Relaxed structures: Ge3Si2C

One point defect at a time was put into Ge3Si2C: C vacancy (next to 1 Ge and 3 Si); Ge vacancy (site 2 of 6). The perfect cell has 36 atoms. Its lattice was held, and the atoms relaxed.

Ge3Si2C (Cm), relaxed in PBEsol (GPAW):
{"group": "Cm", "cell": {"a": 10.389, "b": 3.626, "c": 12.093, "beta": 92.69}, "sites": [["C", "2a", 0.4273, 0, 0.6621], ["C", "2a", 0.4921, 0.5, 0.0727], ["Ge", "2a", 0.0351, 0, 0.9087], ["Ge", "2a", 0.0483, 0.5, 0.3338], ["Ge", "2a", 0.0719, 0.5, 0.1332], ["Ge", "2a", 0.2387, 0.5, 0.4563], ["Ge", "2a", 0.2395, 0, 0.5913], ["Ge", "2a", 0.2962, 0.5, 0.0545], ["Si", "2a", 0.0033, 0, 0.6159], ["Si", "2a", 0.2594, 0, 0.9311], ["Si", "2a", 0.4311, 0, 0.8182], ["Si", "2a", 0.4571, 0.5, 0.422]]}

A neutral C vacancy (next to 1 Ge and 3 Si) in Ge3Si2C (Cm), 36-atom cell, relaxed in PBEsol (GPAW):
35
Lattice="5.1931 5.4395 -0.1208 -5.1931 5.4395 0.1208 -0.2861 0 12.09" pbc="T T T"
Si -2.803 3.662 0.838
Si -2.803 7.217 0.838
Ge 4.527 5.44 0.998
Ge -0.454 3.93 1.11
Si 2.095 5.44 1.144
Ge -0.454 6.949 1.11
Si 0.561 1.848 2.089
Si 0.561 9.031 2.089
Si 1.028 5.44 3.399
C 0.762 1.714 3.974
C 0.762 9.165 3.974
Si -0.069 3.417 4.484
Si -0.069 7.462 4.484
Si -5.122 5.44 4.793
Ge 2.923 5.44 4.847
Ge -2.5 3.583 4.896
Ge -2.5 7.296 4.896
Ge 2.686 3.639 6.465
Ge -2.468 5.44 6.515
Ge 2.686 7.24 6.465
Si 0.387 3.623 6.854
Si 0.387 7.256 6.854
Si -4.72 5.44 7.137
Ge -0.563 5.44 7.977
Ge -0.573 1.834 8.057
Ge -0.573 9.045 8.057
Ge -1.129 5.44 10.391
Ge -1.14 1.812 10.488
Ge -1.14 9.067 10.488
C 4.813 5.44 11.098
C -0.352 3.644 11.188
C -0.352 7.235 11.188
Ge -3.542 5.44 11.416
Ge 1.67 3.705 11.475
Ge 1.67 7.174 11.475

A neutral Ge vacancy (site 2 of 6) in Ge3Si2C (Cm), 36-atom cell, relaxed in PBEsol (GPAW) (doubtful: the result may have an error that comes from the set-up or the analysis):
35
Lattice="5.1931 5.4395 -0.1208 -5.1931 5.4395 0.1208 -0.2861 0 12.09" pbc="T T T"
Si -2.714 3.618 0.916
Si 2.459 5.44 0.852
Si -2.714 7.261 0.916
Ge 4.797 5.44 1.014
Ge -0.389 3.613 1.081
Ge -0.389 7.266 1.081
Si 0.674 1.821 2.214
Si 0.578 5.44 2.213
Si 0.674 9.058 2.214
C 0.248 5.44 4.007
C 0.677 1.857 4.097
C 0.677 9.022 4.097
Si -0.166 3.694 4.656
Si -0.166 7.185 4.656
Si -5.116 5.44 4.933
Ge -2.593 3.391 5.004
Ge -2.593 7.488 5.004
Ge 2.594 4.119 6.38
Ge 2.594 6.76 6.38
Ge -2.561 5.44 6.524
Si 0.32 3.656 6.977
Si 0.32 7.223 6.977
Si -4.754 5.44 7.284
Ge -0.734 1.827 8.013
Ge -0.734 9.052 8.013
Ge -0.697 5.44 8.062
Ge -0.991 1.806 10.464
Ge -1.015 5.44 10.479
Ge -0.991 9.073 10.464
C -0.183 3.622 11.187
C -0.183 7.257 11.187
C -5.385 5.44 11.345
Ge 1.845 3.645 11.389
Ge 1.845 7.234 11.389
Ge -3.359 5.44 11.513
